Relaxed structures: KNaSmNbO5

Films of KNaSmNbO5 with (100) faces were cut to different thicknesses. Each has the bulk's composition, and bare surfaces. The in-plane lattice was held at the bulk's, and all atoms relaxed.

The (100) surface of KNaSmNbO5 (P4/nmm), 5.6 Å film, spin-polarized, relaxed in PBEsol:
18
Lattice="5.6464 0 0 0 8.2403 0 0 0 18.4432" pbc="T T F"
O 1.444 5.702 6.917
O 4.202 5.702 6.917
Na 2.823 1.898 7.592
K 0 7.982 7.609
Sm 0 4.489 8.116
Nb 2.823 6.208 8.063
O 2.823 8.041 8.123
O 1.293 2.723 8.915
O 4.353 2.723 8.915
O 1.53 5.517 9.528
O 4.116 5.517 9.528
O 0 0.2 10.32
Sm 2.823 3.752 10.327
Nb 0 2.032 10.38
K 2.823 0.259 10.835
Na 0 6.342 10.851
O 1.379 2.538 11.526
O 4.267 2.538 11.526

The (100) surface of KNaSmNbO5 (P4/nmm), 8.5 Å film, spin-polarized, relaxed in PBEsol:
27
Lattice="5.6464 0 0 0 8.2403 0 0 0 21.2664" pbc="T T F"
K 0 7.329 5.941
O 1.447 5.352 6.6
O 4.199 5.352 6.6
O 2.823 7.945 7.312
Nb 2.823 6.129 7.638
Na 2.823 1.794 8.078
Sm 0 4.469 8.097
O 1.549 5.749 9.17
O 4.098 5.749 9.17
O 1.313 2.909 9.311
O 4.333 2.909 9.311
O 0 0.471 10.633
Nb 0 2.266 10.633
Sm 2.823 4.313 10.633
Na 0 6.546 10.633
K 2.823 7.843 10.633
O 1.313 2.909 11.955
O 4.333 2.909 11.955
O 1.549 5.749 12.097
O 4.098 5.749 12.097
Na 2.823 1.794 13.188
Sm 0 4.469 13.169
Nb 2.823 6.129 13.628
O 2.823 7.945 13.954
O 1.447 5.352 14.667
O 4.199 5.352 14.667
K 0 7.329 15.325
